Crystal record: Gd3LaB24 (P4/mmm)

The starting structure is that of Ce3LaB24 (P4/mmm), with Ce replaced by Gd.

Method
VASP relaxed the atoms and the lattice in PBE+U, with PBE PAW potentials (B, La, Gd), a 520 eV cutoff, Gaussian smearing of 0.1 eV, U = 6 eV on Gd f and 7×7×2 k-points along the computed cell's own vectors. The spins are collinear and spin–orbit coupling is left out, so no moment has an orbital part. An atom's moment is the part within a sphere round it, so the atoms' moments needn't add up to the cell's. In a test, a search of spin orders like the one below ended with antiparallel spins for three in four known antiferromagnets, and with parallel ones for seven in eight ferromagnets.

Computing times, on virtual CPUs of a shared Intel Xeon server
Method | k-points | Work | Runs | Total CPU time
PBE+U (VASP) | 7×7×2 | 1 cell of 28 atoms, relaxed | 6 | 19 h
A total includes any relaxation, mostly from another method's geometry, and further runs for band edges, spin states, other properties or references, whose cells and meshes can differ.

The PBE+U formation energy is against the pure elements, each relaxed by the same method, and has no fitted corrections. In a test on known compounds, such values lay typically 0.05 eV per atom from measured enthalpies, and over 0.18 in one case of ten. It doesn't show whether the crystal is stable against other compounds.

Results
Net spin moment of the 28-atom cell: PBE+U gives 21.26 μB
Formation energy: PBE+U gives −0.454 eV/atom
Volume: PBE+U gives 9.99 Å³ per atom

In PBE+U the state given has parallel spins, and no gap or one of under 0.1 eV. Its spins started with sizes of 7 μB on Gd. The crystal was first relaxed from a start with parallel spins, and two other patterns of signs were then tried at that geometry. The first state is the one given. The nearest other had antiparallel spins that don't cancel, with a net moment of 7.13 μB for this cell, and lay within 1 meV per atom of Gd of it, above or below. So small a difference leaves the true order open. The relaxation kept the symmetry of the atoms and their starting spins. Any distortions of under 0.02 Å were then averaged out.

Structure
The crystal is tetragonal, P4/mmm (No. 123), with a = 4.120 Å, c = 16.483 Å. These and the sites are of the conventional cell, and the computed one has 28 atoms.

Element | Site | Position | Spin moment in PBE+U (μB)
B | 2h | 1/2, 1/2, 0.2013 | −0.01
B | 2h | 1/2, 1/2, 0.4503 | −0.01
B | 2h | 1/2, 1/2, 0.3005 | 0.00
B | 2h | 1/2, 1/2, 0.0504 | 0.00
B | 8t | 0.1992, 1/2, 0.1264 | 0.00
B | 8t | 0.1991, 1/2, 0.3753 | 0.00
La | 1a | 0, 0, 0 | −0.01
Gd | 2g | 0, 0, 0.2473 | 6.87
Gd | 1b | 0, 0, 1/2 | 6.88